CsNaAg2Se2 (P-3m1)

This crystal was derived from KNaAg2Se2 (P-3m1) by replacing K by Cs.

How was it computed?
We optimised the atoms and lattice with plane-wave HSE06 in VASP, keeping the symmetry. We then ran SCAN (GPAW) on the result. For comparison we relaxed it with r2SCAN (VASP) and the machine-learned potential PET-MAD-S 1.6.

Computing times, on virtual CPUs of a shared Intel Xeon server
Method | k-points | One run
HSE06 (VASP) | 4×4×2 | not given
r2SCAN (VASP) | 7×7×3 | not given
SCAN (GPAW) | 7×7×3 | 2 min on 2 CPUs
LMBJ (VASP) | 7×7×3 | not given
TPSSh (VASP) | 4×4×2 | not given
PET-MAD-S 1.6 | n/a | under 1 s on 1 CPU
One run is the wall time to compute the 6-atom cell from scratch, at fixed geometry with those k-points, plus any analysis of its bands, orbitals and charges, which differs between methods. Semilocal runs correct the energies, forces and stresses of HSE06 (VASP) for a coarse k-mesh, and a single run's time leaves them out.

The HSE06 k-mesh is coarse, which can put its gap about 0.05 eV off.

Where are the atoms?
Trigonal, P-3m1 (No. 164), with a = 4.579 Å, c = 8.994 Å
Na 1b (0, 0, 1/2)
Cs 1a (0, 0, 0)
Se 2d (2/3, 1/3, 0.294)
Ag 2d (1/3, 2/3, 0.318)

What is known of its stability?
At 0 K, PBEsol in the program VASP finds no imaginary vibration at the zone centre.

What does the calculation predict?
Property | Method and value
Band gap (eV) | HSE06 gives 1.07, r2SCAN gives 0.60, SCAN gives 0.47
Formation energy (eV/atom) | HSE06 gives −0.760, r2SCAN gives −0.776, PET-MAD-S 1.6 gives −0.782
Volume per atom (Å³) | HSE06 gives 27.22, r2SCAN gives 26.80, PET-MAD-S 1.6 gives 27.14
Bulk modulus (GPa) | PET-MAD-S 1.6 gives 31
Harmonic-mean electron mass (m_e) | r2SCAN gives 0.097
Harmonic-mean hole mass (m_e) | r2SCAN gives 0.19
Shear modulus (GPa) | PET-MAD-S 1.6 gives 15

In HSE06 the gap is direct; the valence edge is mainly Se p and Ag d; the conduction edge is mainly Ag s and Se s. All-electron WC in the program Elk disagrees on the band gap, giving 0.05 eV. PBEsol+D3(BJ) in the program GPAW disagrees on the volume per atom, giving 24.21 Å³.